Crystal record: Pb2FeBiO6 (P4/mmm)

Pb2FeBiO6 was derived from Pb2FeNbO6 (P4/mmm) by replacing Nb by Bi.

Method
The geometry is from PBEsol (GPAW, 800 eV cutoff) under symmetry constraints. Single-point runs followed with LAK (VASP). Values from the machine-learned potential PET-OMat-S and RPBE (VASP) follow a separate relaxation.

Computing times, on virtual CPUs of a shared server
Method | k-points | One run
PBEsol (GPAW) | 9×9×4 | 2.2 min on 8 CPUs
RPBE (VASP) | 9×9×4 | not given
LAK (VASP) | 9×9×4 | not given
PET-OMat-S | n/a | under 1 s on 1 CPU
One run is the wall time to compute the 10-atom cell from scratch, at fixed geometry with those k-points, plus any analysis of its bands, orbitals and charges, which differs between methods.

A machine-learned potential finds that this structure, once disturbed, distorts and gains at least 52 meV per atom. The density of states is a broadened average over interpolated bands, and can be 20% or more from the value at the Fermi level itself. The orbitals' densities at the program's own Fermi level add up to more than the PBEsol density of states. Two such values in three are over 10% too low, and some by half. PBEsol often misses the gap of magnetic compounds like this one. The spins were started parallel, and another order may lie lower.

Structure
The crystal is tetragonal (P4/mmm). Its primitive cell in extended XYZ format, in Å:
10
Lattice="0 4.1043 0 0 0 4.1043 8.0683 0 0" pbc="T T T"
O 0 2.052 0
O 4.034 2.052 0
O 0 0 2.052
O 4.034 0 2.052
O 2.195 0 0
O 5.873 0 0
Fe 4.034 0 0
Bi 0 0 0
Pb 2.336 2.052 2.052
Pb 5.733 2.052 2.052

Properties
Formation energy (eV/atom): PBEsol gives −1.028, RPBE gives −0.868
Spin moment per atom (μB): PBEsol gives 0.37, LAK gives 0.45, RPBE gives 0.37
Volume per atom (Å³): PBEsol gives 13.59, PET-OMat-S gives 14.28, RPBE gives 14.67
Density of states at E_F (states/eV per atom): PBEsol gives 0.21, LAK gives 0.15, RPBE gives 0.20

It has no band gap in PBEsol, and the states at the Fermi level are mainly Fe d and O p.

Stability
At 0 K, PET-OMat-S finds it unstable, with imaginary vibration at the zone centre (down to 115i cm⁻¹).